Crystal record: InBiSb2Ga2Te9 (Cm)

This crystal was built from Bi2Sb2Ga2Te9 (C2/m; itself made from Bi2Te3 by substitution) by replacing 50% of the Bi by In in an ordered pattern.

Method
The geometry is from rev-vdW-DF2 (VASP, 450 eV cutoff) under symmetry constraints. Single-point runs followed with r2SCAN+rVV10 (VASP).

Computing times, on virtual CPUs of a shared AMD EPYC server
Method | k-points | One run
rev-vdW-DF2 (VASP) | 7×7×7 | 4.6 min on 16 CPUs
r2SCAN+rVV10 (VASP) | 7×7×7 | 7.1 min on 16 CPUs
One run is the wall time to compute the 15-atom cell from scratch, at fixed geometry with those k-points, plus any analysis of its bands, orbitals and charges, which differs between methods.

The density of states is a broadened average over interpolated bands, and can be 20% or more from the value at the Fermi level itself. A review of the runs doubts the density of states, as the average over energy may be far from the value at the Fermi level itself, and can even change the other way.

Properties
Property | rev-vdW-DF2 | r2SCAN+rVV10
Formation energy (eV/atom) | −0.164 | n/a
Volume per atom (Å³) | 30.90 | n/a
Density of states within 0.4 eV of E_F (states/eV per atom) | 0.38 | 0.29

It has no band gap in rev-vdW-DF2, and the states at the Fermi level are mainly Te p.

Structure
The crystal is monoclinic (Cm). Its primitive cell in fractional coordinates:
a, b, c = 4.238, 10.213, 11.275 Å; α, β, γ = 79.45°, 100.83°, 101.97°
Ga 0.3681 0.1961 0.5401
Ga 0.6405 0.807 0.4741
Sb 0.2981 0.803 0.7932
Sb 0.6979 0.1915 0.2043
Te 0.1189 0.6529 0.5849
Te 0.1675 0.9917 0.3432
Te 0.8776 0.3406 0.4146
Te 0.7734 0.6227 0.9242
Te 0.8284 0.0052 0.6516
Te 0.5384 0.3565 0.7203
Te 0.4615 0.6355 0.2875
Te 0.4992 0.0129 0.9855
Te 0.2219 0.3722 0.0717
In 0.0376 0.21 0.8653
Bi 0.9708 0.8021 0.1395